Relaxed structures: BeS

One point defect at a time was put into BeS: Be vacancy; S vacancy. The perfect cell has 54 atoms. Its lattice was held, and the atoms relaxed.

A neutral Be vacancy in BeS (F-43m), 54-atom cell, spin-polarized, relaxed in r2SCAN:
{"group": "F-43m", "cell": {"a": 14.606}, "sites": [["Be", "16e", 0.0833, 0.0833, 0.5833], ["Be", "16e", 0.0834, 0.0834, 0.9166], ["Be", "24g", 0.0832, 0.25, 0.75], ["Be", "48h", 0.084, 0.084, 0.2505], ["S", "4b", 0, 0, 0.5], ["S", "16e", 0.1636, 0.1636, 0.1636], ["S", "16e", 0.1667, 0.1667, 0.8333], ["S", "24f", 0, 0, 0.1664], ["S", "48h", 0.0001, 0.1666, 0.6666]]}

A neutral Be vacancy in BeS (F-43m), 54-atom cell, spin-polarized, relaxed in PBE:
{"group": "F-43m", "cell": {"a": 14.628}, "sites": [["Be", "16e", 0.1666, 0.1666, 0.3334], ["Be", "16e", 0.1667, 0.1667, 0.6667], ["Be", "24f", 0, 0, 0.3331], ["Be", "48h", 0.0003, 0.1659, 0.8341], ["S", "4d", 0.25, 0.25, 0.75], ["S", "16e", 0.0833, 0.0833, 0.4167], ["S", "16e", 0.0865, 0.0865, 0.0865], ["S", "24g", 0.0837, 0.25, 0.25], ["S", "48h", 0.0834, 0.0834, 0.7499]]}

A neutral Be vacancy in BeS (F-43m), 54-atom cell, spin-polarized, relaxed in r2SCAN+D3(BJ)-ATM:
{"group": "F-43m", "cell": {"a": 14.55}, "sites": [["Be", "16e", 0.1666, 0.1666, 0.6666], ["Be", "16e", 0.1667, 0.1667, 0.3333], ["Be", "24f", 0, 0, 0.3332], ["Be", "48h", 0.0005, 0.1659, 0.1659], ["S", "4c", 0.25, 0.25, 0.25], ["S", "16e", 0.0833, 0.0833, 0.5833], ["S", "16e", 0.086, 0.086, 0.914], ["S", "24g", 0.0836, 0.25, 0.75], ["S", "48h", 0.0834, 0.0834, 0.2501]]}

A neutral S vacancy in BeS (F-43m), 54-atom cell, relaxed in r2SCAN:
{"group": "F-43m", "cell": {"a": 14.606}, "sites": [["Be", "4d", 0.25, 0.25, 0.75], ["Be", "16e", 0.0796, 0.0796, 0.0796], ["Be", "16e", 0.0832, 0.0832, 0.4168], ["Be", "24g", 0.0833, 0.25, 0.25], ["Be", "48h", 0.0833, 0.0833, 0.7504], ["S", "16e", 0.1666, 0.1666, 0.3334], ["S", "16e", 0.1667, 0.1667, 0.6667], ["S", "24f", 0, 0, 0.3332], ["S", "48h", 0, 0.1651, 0.1651]]}

A neutral S vacancy in BeS (F-43m), 54-atom cell, relaxed in PBE:
{"group": "F-43m", "cell": {"a": 14.628}, "sites": [["Be", "4c", 0.25, 0.25, 0.25], ["Be", "16e", 0.0795, 0.0795, 0.9205], ["Be", "16e", 0.0832, 0.0832, 0.5832], ["Be", "24g", 0.0833, 0.25, 0.75], ["Be", "48h", 0.0833, 0.0833, 0.2496], ["S", "16e", 0.1666, 0.1666, 0.6666], ["S", "16e", 0.1667, 0.1667, 0.3333], ["S", "24f", 0, 0, 0.3332], ["S", "48h", 0, 0.165, 0.835]]}

A neutral S vacancy in BeS (F-43m), 54-atom cell, relaxed in r2SCAN+D3(BJ)-ATM:
{"group": "F-43m", "cell": {"a": 14.55}, "sites": [["Be", "4c", 0.25, 0.25, 0.25], ["Be", "16e", 0.079, 0.079, 0.579], ["Be", "16e", 0.0832, 0.0832, 0.9168], ["Be", "24g", 0.0833, 0.25, 0.75], ["Be", "48h", 0.0834, 0.0834, 0.2504], ["S", "16e", 0.1666, 0.1666, 0.8334], ["S", "16e", 0.1667, 0.1667, 0.1667], ["S", "24f", 0, 0, 0.1668], ["S", "48h", 0, 0.165, 0.665]]}
